Relaxed structures: YScIn2N4

Films of YScIn2N4 with (010) faces were cut to different thicknesses. Each has the bulk's composition, and bare surfaces. Indices refer to the conventional cell of the ordered crystal (P21/m). The in-plane lattice was held at the bulk's, and all atoms relaxed.

The (010) surface of YScIn2N4 (P21/m), 5.0 Å film, relaxed in HSE06:
24
Lattice="10.9539 -0.0246 0 -0.9147 5.6068 0 0 0 16.3103" pbc="T T F"
Y 4.007 0.981 6.343
N 4.872 5.414 6.306
In 7.064 1.361 6.381
N 10.669 1.219 6.456
In 8.786 5.028 6.532
N 1.847 4.858 6.587
Sc 0.688 3.057 6.652
N 7.804 3.218 6.687
In 1.339 0.248 8.155
N 8.273 0.395 8.155
Sc 9.2 2.22 8.155
N 1.827 2.282 8.155
N 4.685 2.33 8.155
In 3.134 3.934 8.155
N -0.583 3.956 8.155
Y 6.094 4.122 8.155
N 7.804 3.218 9.624
Sc 0.688 3.057 9.659
N 1.847 4.858 9.723
In 8.786 5.028 9.779
N 10.669 1.219 9.855
In 7.064 1.361 9.929
Y 4.007 0.981 9.967
N 4.872 5.414 10.004

The (010) surface of YScIn2N4 (P21/m), 5.0 Å film, relaxed in PBEsol:
24
Lattice="10.9324 0.0004 0 -0.9002 5.5907 0 0 0 16.3103" pbc="T T F"
Y 3.971 1.036 6.352
In 7.027 1.332 6.404
N 4.817 5.366 6.372
N 10.696 1.231 6.492
In 8.79 5.022 6.514
N 1.83 4.893 6.582
Sc 0.714 3.082 6.658
N 7.802 3.199 6.7
In 1.304 0.286 8.155
N 8.269 0.38 8.155
Sc 9.201 2.207 8.155
N 1.881 2.328 8.155
N 4.698 2.312 8.155
N -0.557 3.916 8.155
In 3.167 4.025 8.155
Y 6.101 4.089 8.155
N 7.802 3.199 9.61
Sc 0.714 3.082 9.652
N 1.83 4.893 9.728
N 10.696 1.231 9.818
In 8.79 5.022 9.797
In 7.027 1.332 9.906
N 4.817 5.366 9.939
Y 3.971 1.036 9.959

The (010) surface of YScIn2N4 (P21/m), 5.0 Å film, relaxed in r2SCAN:
24
Lattice="10.9828 -0.015 0 -0.9122 5.6209 0 0 0 16.3103" pbc="T T F"
Y 4.012 1.016 6.333
N 4.867 5.405 6.339
In 7.093 1.332 6.37
N 10.724 1.226 6.48
In 8.821 5.036 6.517
Sc 0.694 3.099 6.647
N 1.841 4.907 6.589
N 7.832 3.207 6.692
In 1.318 0.281 8.155
N 8.307 0.376 8.155
Sc 9.24 2.208 8.155
N 1.838 2.329 8.155
N 4.689 2.333 8.155
N -0.589 3.965 8.155
In 3.155 3.993 8.155
Y 6.115 4.111 8.155
N 7.832 3.207 9.618
Sc 0.694 3.099 9.663
N 1.841 4.907 9.722
N 10.724 1.226 9.83
In 8.821 5.036 9.793
In 7.093 1.332 9.94
Y 4.012 1.016 9.977
N 4.867 5.405 9.971

The (010) surface of YScIn2N4 (P21/m), 6.6 Å film, relaxed in HSE06:
32
Lattice="10.9539 -0.0246 0 -0.9147 5.6068 0 0 0 17.9654" pbc="T T F"
Y 3.522 2.195 6.355
N 1.485 5.566 6.411
N 4.681 4.428 6.506
N 10.434 1.4 6.603
In 6.617 0.839 6.693
N 7.726 2.902 6.723
Sc 0.536 3.65 6.718
In 8.62 4.978 6.719
N 4.949 1.596 7.823
In 3.05 5.024 7.77
In 1.058 0.797 7.911
N 2.067 2.863 7.882
Sc 9.111 2.11 8.067
Y 6.111 3.654 8.07
N 10.156 4.15 8.149
N 8.053 0.163 8.224
N 1.986 5.42 9.742
N -0.117 1.432 9.816
Y 3.928 1.929 9.895
Sc 0.928 3.473 9.899
N 7.973 2.719 10.083
N 5.09 3.986 10.143
In 8.982 4.786 10.055
In 6.989 0.558 10.195
In 1.419 0.604 11.246
Sc 9.503 1.932 11.248
N 2.314 2.68 11.242
In 3.422 4.743 11.272
N -0.395 4.182 11.363
N 5.359 1.154 11.459
N 8.554 0.016 11.554
Y 6.517 3.387 11.61

The (010) surface of YScIn2N4 (P21/m), 6.6 Å film, relaxed in PBEsol:
32
Lattice="10.9324 0.0004 0 -0.9002 5.5907 0 0 0 17.9654" pbc="T T F"
Y 3.622 2.138 6.39
N 1.608 5.507 6.421
N 4.776 4.347 6.516
N 10.548 1.426 6.62
In 6.701 0.79 6.677
N 7.801 2.847 6.729
Sc 0.646 3.58 6.718
In 8.713 4.955 6.686
In 3.162 4.96 7.818
N 5.041 1.543 7.892
N 2.168 2.819 7.943
In 1.167 0.732 7.959
Sc 9.196 2.088 8.082
Y 6.209 3.603 8.113
N 10.224 4.119 8.137
N 8.152 0.129 8.256
N 1.88 5.462 9.709
N -0.192 1.472 9.828
Y 3.823 1.988 9.853
Sc 0.836 3.503 9.884
N 7.864 2.772 10.023
In 8.865 4.859 10.007
In 6.87 0.631 10.147
N 4.991 4.048 10.073
Sc 9.386 2.011 11.247
N 2.231 2.744 11.237
In 1.319 0.636 11.279
N -0.516 4.165 11.345
In 3.332 4.801 11.288
N 5.256 1.244 11.45
N 8.424 0.084 11.544
Y 6.41 3.453 11.576

The (010) surface of YScIn2N4 (P21/m), 6.6 Å film, relaxed in r2SCAN:
32
Lattice="10.9828 -0.015 0 -0.9122 5.6209 0 0 0 17.9654" pbc="T T F"
Y 3.632 2.141 6.365
N 1.597 5.537 6.419
N 4.785 4.382 6.518
N 10.58 1.395 6.62
In 6.724 0.787 6.679
N 7.823 2.855 6.723
Sc 0.636 3.61 6.707
In 8.736 4.965 6.687
In 3.157 4.987 7.807
N 5.054 1.54 7.874
N 2.166 2.832 7.918
In 1.163 0.738 7.952
Sc 9.23 2.087 8.071
Y 6.222 3.614 8.106
N 10.258 4.136 8.131
N 8.181 0.118 8.253
N 1.889 5.487 9.713
N -0.187 1.47 9.834
Y 3.848 1.992 9.859
Sc 0.84 3.519 9.895
N 7.904 2.774 10.047
In 8.908 4.868 10.014
N 5.016 4.066 10.092
In 6.914 0.619 10.158
N 2.247 2.751 11.242
In 1.334 0.641 11.279
Sc 9.434 1.996 11.258
N -0.509 4.211 11.345
In 3.346 4.819 11.287
N 5.285 1.224 11.448
N 8.474 0.069 11.546
Y 6.439 3.465 11.6

The (010) surface of YScIn2N4 (P21/m), 8.3 Å film, relaxed in HSE06:
40
Lattice="10.9539 -0.0246 0 -0.9147 5.6068 0 0 0 19.6206" pbc="T T F"
Y 3.644 1.712 6.45
N 4.875 4.61 6.447
In 6.822 0.867 6.565
N 10.726 1.319 6.638
In 8.83 4.928 6.619
N 1.717 5.384 6.596
N 7.901 2.835 6.666
Sc 0.744 3.457 6.756
N 2.247 2.734 8.025
Y 6.251 3.639 8.009
In 3.324 4.812 8.038
In 1.224 0.618 8.133
N 5.153 1.55 8.052
Sc 9.247 2.046 8.143
N 8.285 0.087 8.181
N -0.622 4.042 8.18
In 6.713 0.788 9.81
N -0.199 1.393 9.81
Y 3.72 2.023 9.81
N 7.818 2.787 9.81
Sc 0.737 3.474 9.81
N 4.728 4.335 9.81
In 8.79 4.878 9.81
N 1.762 5.48 9.81
N 8.285 0.087 11.439
N -0.622 4.042 11.441
In 1.224 0.618 11.487
Sc 9.247 2.046 11.477
N 5.153 1.55 11.569
N 2.247 2.734 11.596
Y 6.251 3.639 11.612
In 3.324 4.812 11.583
Sc 0.744 3.457 12.865
N 10.726 1.319 12.982
N 7.901 2.835 12.955
In 8.83 4.928 13.002
N 1.717 5.384 13.025
In 6.822 0.867 13.056
Y 3.644 1.712 13.171
N 4.875 4.61 13.174

The (010) surface of YScIn2N4 (P21/m), 8.3 Å film, relaxed in PBEsol:
40
Lattice="10.9324 0.0004 0 -0.9002 5.5907 0 0 0 19.6206" pbc="T T F"
N 4.874 4.573 6.449
In 6.805 0.862 6.538
Y 3.633 1.75 6.46
N -0.209 1.382 6.637
In 8.823 4.949 6.59
N 1.725 5.382 6.582
N 7.902 2.825 6.676
Sc 0.732 3.449 6.754
N 5.138 1.563 8.05
N 2.241 2.742 8.046
Y 6.253 3.635 8.015
In 3.324 4.809 8.036
In 1.23 0.622 8.132
N 8.272 0.101 8.183
Sc 9.236 2.055 8.157
N -0.616 4.026 8.187
In 6.699 0.792 9.81
N -0.201 1.404 9.81
Y 3.72 2.026 9.81
N 7.809 2.791 9.81
Sc 0.75 3.466 9.81
N 4.742 4.316 9.81
In 8.794 4.882 9.81
N 1.777 5.472 9.81
N 8.272 0.101 11.438
N -0.616 4.026 11.434
In 1.23 0.622 11.489
Sc 9.236 2.055 11.464
N 5.138 1.563 11.571
N 2.241 2.742 11.574
Y 6.253 3.635 11.605
In 3.324 4.809 11.585
N 7.902 2.825 12.944
Sc 0.732 3.449 12.867
N -0.209 1.382 12.984
In 8.823 4.949 13.03
N 1.725 5.382 13.038
In 6.805 0.862 13.083
Y 3.633 1.75 13.161
N 4.874 4.573 13.172

The (010) surface of YScIn2N4 (P21/m), 8.3 Å film, relaxed in r2SCAN:
40
Lattice="10.9828 -0.015 0 -0.9122 5.6209 0 0 0 19.6206" pbc="T T F"
Y 3.654 1.757 6.437
N 4.885 4.583 6.445
In 6.834 0.848 6.536
N -0.219 1.367 6.635
In 8.858 4.955 6.587
N 1.728 5.416 6.586
N 7.929 2.831 6.662
Sc 0.741 3.486 6.743
N 5.166 1.548 8.042
N 2.247 2.755 8.031
Y 6.276 3.639 8.007
In 3.332 4.839 8.035
In 1.231 0.628 8.129
Sc 9.278 2.053 8.139
N 8.308 0.088 8.173
N -0.626 4.058 8.178
In 6.739 0.784 9.81
N -0.2 1.401 9.81
Y 3.733 2.038 9.81
N 7.842 2.793 9.81
Sc 0.746 3.487 9.81
N 4.75 4.341 9.81
In 8.824 4.894 9.81
N 1.774 5.502 9.81
N 8.308 0.088 11.447
N -0.626 4.058 11.442
In 1.231 0.628 11.492
Sc 9.278 2.053 11.481
N 5.166 1.548 11.578
N 2.247 2.755 11.589
Y 6.276 3.639 11.614
In 3.332 4.839 11.586
Sc 0.741 3.486 12.877
N -0.219 1.367 12.986
N 7.929 2.831 12.959
In 8.858 4.955 13.033
N 1.728 5.416 13.034
In 6.834 0.848 13.085
Y 3.654 1.757 13.183
N 4.885 4.583 13.176
